Ru2PtIrSi4 (Pm)

This crystal was built from Ru2PtNiGe4 (Pm; itself made from NiGe by substitution) by replacing Ge by Si, then replacing Ni by Ir.

PBE: plane-wave DFT (Quantum ESPRESSO), gave the structure
MACE-MPA-0: machine-learned potential, relaxed for itself

Computing times, on virtual CPUs of a shared server
Method | k-points | One run
PBE (Quantum ESPRESSO) | 7×12×6 | 3.2 min on 8 CPUs
r2SCAN (VASP) | 7×12×6 | not given
MACE-MPA-0 | n/a | under 1 s on 1 CPU
One run is the wall time to compute the 8-atom cell from scratch, at fixed geometry with those k-points, plus any analysis of its bands, orbitals and charges, which differs between methods.

The density of states is a broadened average over interpolated bands, and can be 20% or more from the value at the Fermi level itself.

The crystal is monoclinic (Pm). Its primitive cell in JSON:
{"lattice_angstrom": [[0.0, 5.6802, 0.0109], [3.0774, 0.0, 0.0], [0.0, 0.0201, -6.4385]], "species": ["Ir", "Si", "Si", "Si", "Si", "Ru", "Ru", "Pt"], "fractional": [[0.493, 0.5, 0.2999], [0.6876, 0.0, 0.0555], [0.3213, 0.5, 0.9482], [0.1833, 0.0, 0.441], [0.8107, 0.5, 0.5515], [0.505, 0.0, 0.7049], [0.9938, 0.5, 0.2031], [0.0052, 0.0, 0.7958]]}

At 0 K, MACE-MPA-0 finds no imaginary vibration in a supercell of 16 atoms.

Property | PBE | MACE-MPA-0
Formation energy (eV/atom) | −0.661 | −0.680
Volume per atom (Å³) | 14.07 | 14.31
Bulk modulus (GPa) | n/a | 192
Density of states at E_F (states/eV per atom) | 0.27 | n/a

It has no band gap in PBE.